Computed properties of Au8ZnAl2 (P-1)

The starting structure is a calculated one from the Alexandria database (agm005848275).

Our DFT code relaxed the cell in PBEsol, with our DFT code's soft PAW datasets, plane waves to 420 eV, Gaussian smearing of 0.1 eV. That geometry also served for the hybrid HSE06 (our DFT code). A copy was also relaxed with the machine-learned potential PET-OMAD-S.

Computing times, on virtual CPUs of a shared AMD EPYC server
Method | k-points | One run
PBEsol (our DFT code) | 7×6×5 | 1.9 min on 1 CPU
r2SCAN (VASP) | 7×6×5 | not given
HSE06 (our DFT code) | 7×6×5 | 83 s on 8 CPUs
PET-OMAD-S | n/a | under 1 s on 1 CPU
One run is the wall time to compute the 11-atom cell from scratch, at fixed geometry with those k-points, plus any analysis of its bands, orbitals and charges, which differs between methods.

PBEsol: This metal's shear constants change too much with the k-mesh or smearing to give. HSE06 tends to make a metal's bands too wide and its moments too large, so a GGA is often nearer to measurement. The density of states is a broadened average over interpolated bands, and can be 20% or more from the value at the Fermi level itself.

Property | PBEsol | HSE06 | PET-OMAD-S
Formation energy (eV/atom) | −0.242 | n/a | −0.238
Volume per atom (Å³) | 16.72 | n/a | 16.63
Bulk modulus (GPa) | 146 | n/a | 140
Density of states within 0.4 eV of E_F (states/eV per atom) | 0.25 | 0.21 | n/a
Highest phonon at Γ (cm⁻¹) | 306 | n/a | 298

It has no band gap in PBEsol. It has none in HSE06 either.

At 0 K, PBEsol finds no imaginary vibration at the zone centre.

The crystal is triclinic (P-1). Its primitive cell in extended XYZ format, in Å:
11
Lattice="4.8303 0.0606 0.0308 -0.5787 5.7674 0.0555 -2.2199 -2.5516 6.5527" pbc="T T T"
Al -0.405 0.381 4.471
Al 2.437 2.896 2.168
Zn 0 0 0
Au -0.481 4.54 2.522
Au 2.513 -1.263 4.117
Au 0.069 1.693 2.235
Au 1.963 1.583 4.404
Au 0.928 3.637 0.247
Au 1.103 -0.361 6.392
Au -0.454 3.104 5.041
Au 2.485 0.172 1.598